KNa2AuSe2 (Pnnm)

This crystal was derived from KNa2AuO2 (Pnnm) by replacing O by Se.

Method
We optimised the atoms and lattice with plane-wave PBEsol, keeping the symmetry. For comparison we relaxed it with the hybrid HSE06, the hybrid r2SCAN50+SOC and the machine-learned potential SevenNet-l3i5.

Computing times, on virtual CPUs of a shared AMD EPYC server
Method | k-points | One run
PBEsol | 4×2×5 | 38 s on 1 CPU
r2SCAN | 4×2×5 | 39 s on 1 CPU
r2SCAN50+SOC | 3×2×4 | 4.9 min on 16 CPUs
HSE06 | 3×2×4 | 63 s on 2 CPUs
SevenNet-l3i5 | n/a | under 1 s on 1 CPU
One run is the wall time to compute the 12-atom cell from scratch, at fixed geometry with those k-points, plus any analysis of its bands, orbitals and charges, which differs between methods. Semilocal runs correct the energies, forces and stresses of r2SCAN50+SOC and HSE06 for a coarse k-mesh, and a single run's time leaves them out.

The cell's proportions changed by 85% as it relaxed. The r2SCAN50+SOC k-mesh misses a band edge, which was reached by a step of 0.14 eV along the PBEsol bands. r2SCAN50 is a global hybrid on r2SCAN. r2SCAN50 typically makes a semiconductor's gap 2.2 eV too wide. The HSE06 k-mesh is coarse, which can put its gap about 0.05 eV off.

Structure
The crystal is orthorhombic (Pnnm). Its primitive cell in POSCAR format:
KNa2AuSe2
1.0
7.7397 0 0
0 7.7582 0
0 0 5.2587
Se Na K Au
4 4 2 2
Direct
0.2701 0.6563 0
0.7299 0.3437 0
0.7701 0.8437 0.5
0.2299 0.1563 0.5
0.3557 0.2631 0
0.6443 0.7369 0
0.8557 0.2369 0.5
0.1443 0.7631 0.5
0 0 0
0.5 0.5 0.5
0 0.5 0
0.5 0 0.5

Properties
Band gap (eV): PBEsol gives 2.24, HSE06 gives 3.19, r2SCAN50+SOC gives 5.64
Formation energy (eV/atom): PBEsol gives −0.834, HSE06 gives −0.971, SevenNet-l3i5 gives −0.895
Volume per atom (Å³): PBEsol gives 26.31, HSE06 gives 27.59, r2SCAN50+SOC gives 26.71, SevenNet-l3i5 gives 28.34
Mean static permittivity: PBEsol gives 10.7
Bulk modulus (GPa): PBEsol gives 21, HSE06 gives 20, SevenNet-l3i5 gives 18
Harmonic-mean electron mass (m_e): PBEsol gives 0.819, HSE06 gives 0.622
Long-wavelength refractive index: PBEsol gives 2.19

In PBEsol the gap is indirect; the valence edge is mainly Se p.

Stability
At 0 K, PBEsol finds no imaginary vibration at the zone centre.